Relaxed structures: VCo3

Biaxial strain was applied to VCo3 in the (001) plane. Positive strain is tensile. The atoms and the rest of the lattice relaxed, so that the only stress is the imposed one.

VCo3 (Pm-3m), relaxed in TM (VASP):
{"group": "Pm-3m", "cell": {"a": 3.48}, "sites": [["Co", "3c", 0, 0.5, 0.5], ["V", "1a", 0, 0, 0]]}

VCo3 (Pm-3m), +0.8% biaxial strain in the (001) plane, relaxed in r2SCAN (VASP):
{"group": "P4/mmm", "cell": {"a": 3.505, "c": 3.452}, "sites": [["Co", "1c", 0.5, 0.5, 0], ["Co", "2e", 0, 0.5, 0.5], ["V", "1a", 0, 0, 0]]}

VCo3 (Pm-3m), +0.8% biaxial strain in the (001) plane, relaxed in PBEsol (Quantum ESPRESSO):
{"group": "P4/mmm", "cell": {"a": 3.492, "c": 3.439}, "sites": [["Co", "1c", 0.5, 0.5, 0], ["Co", "2e", 0, 0.5, 0.5], ["V", "1a", 0, 0, 0]]}

VCo3 (Pm-3m), +0.8% biaxial strain in the (001) plane, relaxed in LDA (GPAW):
{"group": "P4/mmm", "cell": {"a": 3.466, "c": 3.412}, "sites": [["Co", "1c", 0.5, 0.5, 0], ["Co", "2e", 0, 0.5, 0.5], ["V", "1a", 0, 0, 0]]}

VCo3 (Pm-3m), +0.8% biaxial strain in the (001) plane, relaxed in TM (VASP):
{"group": "P4/mmm", "cell": {"a": 3.508, "c": 3.455}, "sites": [["Co", "1c", 0.5, 0.5, 0], ["Co", "2e", 0, 0.5, 0.5], ["V", "1a", 0, 0, 0]]}

VCo3 (Pm-3m), +1.6% biaxial strain in the (001) plane, relaxed in r2SCAN (VASP):
{"group": "P4/mmm", "cell": {"a": 3.533, "c": 3.427}, "sites": [["Co", "1c", 0.5, 0.5, 0], ["Co", "2e", 0, 0.5, 0.5], ["V", "1a", 0, 0, 0]]}

VCo3 (Pm-3m), +1.6% biaxial strain in the (001) plane, relaxed in PBEsol (Quantum ESPRESSO):
{"group": "P4/mmm", "cell": {"a": 3.519, "c": 3.414}, "sites": [["Co", "1c", 0.5, 0.5, 0], ["Co", "2e", 0, 0.5, 0.5], ["V", "1a", 0, 0, 0]]}

VCo3 (Pm-3m), +1.6% biaxial strain in the (001) plane, relaxed in LDA (GPAW):
{"group": "P4/mmm", "cell": {"a": 3.493, "c": 3.387}, "sites": [["Co", "1c", 0.5, 0.5, 0], ["Co", "2e", 0, 0.5, 0.5], ["V", "1a", 0, 0, 0]]}

VCo3 (Pm-3m), +1.6% biaxial strain in the (001) plane, relaxed in TM (VASP):
{"group": "P4/mmm", "cell": {"a": 3.536, "c": 3.429}, "sites": [["Co", "1c", 0.5, 0.5, 0], ["Co", "2e", 0, 0.5, 0.5], ["V", "1a", 0, 0, 0]]}

VCo3 (Pm-3m), +2.4% biaxial strain in the (001) plane, relaxed in r2SCAN (VASP):
{"group": "P4/mmm", "cell": {"a": 3.56, "c": 3.401}, "sites": [["Co", "1c", 0.5, 0.5, 0], ["Co", "2e", 0, 0.5, 0.5], ["V", "1a", 0, 0, 0]]}

VCo3 (Pm-3m), +2.4% biaxial strain in the (001) plane, relaxed in PBEsol (Quantum ESPRESSO):
{"group": "P4/mmm", "cell": {"a": 3.547, "c": 3.389}, "sites": [["Co", "1c", 0.5, 0.5, 0], ["Co", "2e", 0, 0.5, 0.5], ["V", "1a", 0, 0, 0]]}

VCo3 (Pm-3m), +2.4% biaxial strain in the (001) plane, relaxed in LDA (GPAW):
{"group": "P4/mmm", "cell": {"a": 3.521, "c": 3.361}, "sites": [["Co", "1c", 0.5, 0.5, 0], ["Co", "2e", 0, 0.5, 0.5], ["V", "1a", 0, 0, 0]]}

VCo3 (Pm-3m), +2.4% biaxial strain in the (001) plane, relaxed in TM (VASP):
{"group": "P4/mmm", "cell": {"a": 3.564, "c": 3.403}, "sites": [["Co", "1c", 0.5, 0.5, 0], ["Co", "2e", 0, 0.5, 0.5], ["V", "1a", 0, 0, 0]]}

VCo3 (Pm-3m), +2.4% biaxial strain in the (001) plane, other dimensions held, relaxed in r2SCAN (VASP):
{"group": "P4/mmm", "cell": {"a": 3.56, "c": 3.477}, "sites": [["Co", "1c", 0.5, 0.5, 0], ["Co", "2e", 0, 0.5, 0.5], ["V", "1a", 0, 0, 0]]}

VCo3 (Pm-3m), +2.4% biaxial strain in the (001) plane, other dimensions held, relaxed in PBEsol (Quantum ESPRESSO):
{"group": "P4/mmm", "cell": {"a": 3.547, "c": 3.464}, "sites": [["Co", "1c", 0.5, 0.5, 0], ["Co", "2e", 0, 0.5, 0.5], ["V", "1a", 0, 0, 0]]}

VCo3 (Pm-3m), +2.4% biaxial strain in the (001) plane, other dimensions held, relaxed in LDA (GPAW):
{"group": "P4/mmm", "cell": {"a": 3.521, "c": 3.438}, "sites": [["Co", "1c", 0.5, 0.5, 0], ["Co", "2e", 0, 0.5, 0.5], ["V", "1a", 0, 0, 0]]}

VCo3 (Pm-3m), +2.4% biaxial strain in the (001) plane, other dimensions held, relaxed in TM (VASP):
{"group": "P4/mmm", "cell": {"a": 3.564, "c": 3.48}, "sites": [["Co", "1c", 0.5, 0.5, 0], ["Co", "2e", 0, 0.5, 0.5], ["V", "1a", 0, 0, 0]]}
